Relaxed structures: NaHF2

One point defect at a time was put into NaHF2: Na vacancy; H interstitial. The perfect cell has 32 atoms. Its lattice was held, and the atoms relaxed.

NaHF2 (I4/mcm), relaxed in r2SCAN (VASP):
{"group": "I4/mcm", "cell": {"a": 5.13, "c": 5.705}, "sites": [["F", "8h", 0.1572, 0.3428, 0.5], ["H", "4d", 0, 0.5, 0], ["Na", "4a", 0, 0, 0.25]]}

A neutral Na vacancy in NaHF2 (I4/mcm), 32-atom cell, spin-polarized, relaxed in r2SCAN (VASP):
{"group": "I422", "cell": {"a": 7.255, "c": 11.409}, "sites": [["F", "16k", 0.0912, 0.2644, 0.1301], ["F", "16k", 0.0942, 0.2449, 0.6253], ["H", "16k", 0.2394, 0.2602, 0.3734], ["Na", "2b", 0, 0, 0.5], ["Na", "4c", 0, 0.5, 0], ["Na", "4d", 0, 0.5, 0.25], ["Na", "4e", 0, 0, 0.2268]]}

A neutral Na vacancy in NaHF2 (I4/mcm), 32-atom cell, spin-polarized, relaxed in PBE (GPAW):
{"group": "I422", "cell": {"a": 7.447, "c": 11.943}, "sites": [["F", "16k", 0.0926, 0.2675, 0.1315], ["F", "16k", 0.0989, 0.2441, 0.6241], ["H", "16k", 0.2369, 0.259, 0.373], ["Na", "2b", 0, 0, 0.5], ["Na", "4c", 0, 0.5, 0], ["Na", "4d", 0, 0.5, 0.25], ["Na", "4e", 0, 0, 0.2202]]}

A neutral H interstitial in NaHF2 (I4/mcm), 32-atom cell, relaxed in r2SCAN (VASP):
33
Lattice="5.1303 0 5.1303 5.1303 0 -5.1303 -5.1303 5.7047 0" pbc="T T T"
H 2.531 2.845 -4.975
F 1.831 2.845 -4.279
F 0.883 5.557 -3.344
Na 2.684 4.322 -2.55
Na 2.68 1.376 -2.541
H 0.051 5.573 -2.534
F -0.757 5.62 -1.752
F 0.554 2.843 -1.59
H -0.615 2.849 -1.305
F 3.333 2.85 -0.894
F 6.953 0.031 -0.799
F -3.309 5.676 -0.797
Na 5.146 1.397 -0.143
Na 5.135 4.319 -0.141
H 7.773 0.027 0
H 2.59 2.853 -0.036
H -2.486 5.677 0
Na 0.184 1.308 0.214
Na 0.185 4.406 0.198
F 3.451 0.013 0.807
F 1.838 2.856 0.841
F 3.447 5.691 0.81
F 4.425 2.85 1.495
F -0.756 2.856 1.701
F 6.01 0.145 1.785
H 5.119 2.846 2.207
Na 2.521 1.373 2.515
H 0.031 2.856 2.544
Na 2.518 4.336 2.516
H 5.179 0.13 2.595
F 4.371 0.086 3.379
F 0.818 2.856 3.369
F 3.43 2.86 4.061

A neutral H interstitial in NaHF2 (I4/mcm), 32-atom cell, relaxed in PBE (GPAW):
33
Lattice="5.2656 0 5.2656 5.2656 0 -5.2656 -5.2656 5.9715 0" pbc="T T T"
H 2.595 2.973 -5.135
F 1.926 2.963 -4.396
F 0.922 5.829 -3.411
Na 2.797 1.428 -2.641
Na 2.794 4.538 -2.645
H 0.071 5.847 -2.597
F 6.05 2.974 -1.808
F -0.749 5.899 -1.822
F 0.408 2.989 -1.557
H -0.736 2.989 -1.296
F 3.357 2.978 -0.946
F 7.156 0.063 -0.793
F -3.37 5.932 -0.799
Na 5.28 4.522 -0.159
Na 5.274 1.451 -0.146
H 2.649 2.986 -0.053
H 7.992 0.053 -0.001
H -2.533 5.937 -0.005
Na 0.237 1.36 0.232
Na 0.24 4.612 0.234
F 3.553 0.007 0.804
F 8.814 0.009 0.809
F 1.924 2.993 0.865
F 4.598 2.995 1.522
F -0.742 2.985 1.725
F 6.179 0.139 1.858
H 5.215 2.993 2.31
Na 2.579 1.42 2.583
H 0.025 2.978 2.605
Na 2.583 4.551 2.578
H 5.329 0.117 2.667
F 4.507 0.058 3.443
F 3.406 2.989 4.156
